Relaxed structures: ZnSnSb2

In ZnSnSb2, one Zn atom in 8 was replaced by Ag or Au. All runs used one cell of 32 atoms, in which the atoms and the lattice relaxed.

Ag substituting for Zn in ZnSnSb2 (I-42d), 1 in 8, relaxed in r2SCAN (VASP):
{"group": "I-4", "cell": {"a": 8.921, "c": 25.492}, "sites": [["Ag", "2a", 0, 0, 0], ["Sb", "8g", 0.012, 0.7352, 0.8132], ["Sb", "8g", 0.0123, 0.2374, 0.562], ["Sb", "8g", 0.0139, 0.7393, 0.3113], ["Sb", "8g", 0.0149, 0.2387, 0.0644], ["Sn", "4e", 0, 0, 0.2481], ["Sn", "4f", 0, 0.5, 0.0012], ["Sn", "8g", 0.2473, 0.2503, 0.3748], ["Zn", "2b", 0, 0, 0.5], ["Zn", "2c", 0, 0.5, 0.25], ["Zn", "2d", 0, 0.5, 0.75], ["Zn", "8g", 0.2473, 0.2486, 0.6256]]}

Ag substituting for Zn in ZnSnSb2 (I-42d), 1 in 8, relaxed in PBEsol (VASP):
{"group": "I-4", "cell": {"a": 8.869, "c": 25.36}, "sites": [["Ag", "2a", 0, 0, 0], ["Sb", "8g", 0.013, 0.2367, 0.5619], ["Sb", "8g", 0.0132, 0.7342, 0.8133], ["Sb", "8g", 0.0144, 0.7384, 0.3113], ["Sb", "8g", 0.0162, 0.2371, 0.0642], ["Sn", "4e", 0, 0, 0.2481], ["Sn", "4f", 0, 0.5, 0.0014], ["Sn", "8g", 0.2475, 0.2506, 0.3749], ["Zn", "2b", 0, 0, 0.5], ["Zn", "2c", 0, 0.5, 0.25], ["Zn", "2d", 0, 0.5, 0.75], ["Zn", "8g", 0.2469, 0.2479, 0.6256]]}

Au substituting for Zn in ZnSnSb2 (I-42d), 1 in 8, relaxed in r2SCAN (VASP):
{"group": "I-4", "cell": {"a": 8.917, "c": 25.472}, "sites": [["Au", "2a", 0, 0, 0], ["Sb", "8g", 0.0119, 0.7356, 0.8131], ["Sb", "8g", 0.012, 0.2374, 0.5621], ["Sb", "8g", 0.0138, 0.7385, 0.3116], ["Sb", "8g", 0.0159, 0.2364, 0.0637], ["Sn", "4e", 0, 0, 0.2486], ["Sn", "4f", 0, 0.5, 0.0009], ["Sn", "8g", 0.248, 0.251, 0.375], ["Zn", "2b", 0, 0, 0.5], ["Zn", "2c", 0, 0.5, 0.25], ["Zn", "2d", 0, 0.5, 0.75], ["Zn", "8g", 0.2468, 0.2493, 0.6256]]}

Au substituting for Zn in ZnSnSb2 (I-42d), 1 in 8, relaxed in PBEsol (VASP):
{"group": "I-4", "cell": {"a": 8.866, "c": 25.377}, "sites": [["Au", "2a", 0, 0, 0], ["Sb", "8g", 0.0126, 0.2365, 0.562], ["Sb", "8g", 0.013, 0.7346, 0.8131], ["Sb", "8g", 0.0144, 0.7377, 0.3115], ["Sb", "8g", 0.0174, 0.2354, 0.0638], ["Sn", "4e", 0, 0, 0.2485], ["Sn", "4f", 0, 0.5, 0.001], ["Sn", "8g", 0.2482, 0.2512, 0.375], ["Zn", "2b", 0, 0, 0.5], ["Zn", "2c", 0, 0.5, 0.25], ["Zn", "2d", 0, 0.5, 0.75], ["Zn", "8g", 0.246, 0.2488, 0.6257]]}
